Crystal record: BaLuPd2P2 (P-3m1)

BaLuPd2P2 was derived from BaLaPd2P2 (P-3m1) by replacing La by Lu.

Method
Structure relaxed by r2SCAN in our DFT code. Relaxed separately: the hybrid HSE06 (our DFT code).

Computing times, on virtual CPUs of a shared AMD EPYC server
Method | k-points | One run
r2SCAN (our DFT code) | 11×11×5 | 49 s on 1 CPU
revTPSS (VASP) | 11×11×5 | not given
HSE06 (our DFT code) | 9×9×4 | 32 s on 6 CPUs
One run is the wall time to compute the 6-atom cell from scratch, at fixed geometry with those k-points, plus any analysis of its bands, orbitals and charges, which differs between methods.

The formation energy's elemental references include orthorhombic P. The plasma energy is the unscreened one, from the bands' slopes on the Fermi surface, which was sampled on a fine grid of its own, and not on the k-mesh. It is not the plasmon's energy, which is shifted by transitions between bands. Among metals that have been measured, Drude fits to optical data mostly come within 10% of such values for simple and noble metals. They are up to about 40% lower for transition metals and their compounds, and lower still for strongly correlated ones. The mean over directions is a root mean square, and can be far from the value in any one direction: here the values in the basal plane and along c differ by a factor of up to 9.0. In so anisotropic a metal, the value for the direction that conducts least is rough, and can be off twofold or more. The resistivity is only the part that phonons cause in a perfect, ordered crystal, by the Boltzmann equation with harmonic phonons and no thermal expansion. In tests, half of 74 compounds measured 1.1 to 2 times r2SCAN's value, or 1.2 to 2.1 times PBEsol's, in part from their defects. A quarter measured more, carbides often several times as much, and a few about a third less than was computed. The mean over directions is the inverse of the mean conductivity, and is near a polycrystal's value. HSE06 tends to make a metal's bands too wide and its moments too large, so a GGA is often nearer to measurement.

Structure
{"space_group": "P-3m1 (No. 164)", "abc_angstrom": [4.168, 4.168, 8.375], "angles": [90, 90, 120], "sites": [["P", "2d", 0.6667, 0.3333, 0.2869], ["Pd", "2d", 0.3333, 0.6667, 0.2868], ["Ba", "1a", 0, 0, 0], ["Lu", "1b", 0, 0, 0.5]]}

Stability
At 0 K, r2SCAN finds no imaginary vibration in a supercell of 192 atoms.

Properties
Formation energy (eV/atom): r2SCAN gives −1.220, HSE06 gives −1.270
Volume per atom (Å³): r2SCAN gives 21.00, HSE06 gives 20.99
Resistivity from phonons at 300 K (mean over directions), in μΩ cm: r2SCAN gives 21.5
Drude plasma energy (mean over directions), in eV: r2SCAN gives 3.83

It has no band gap in r2SCAN, and the states at the Fermi level are mainly P p and Pd d. It has none in HSE06 either.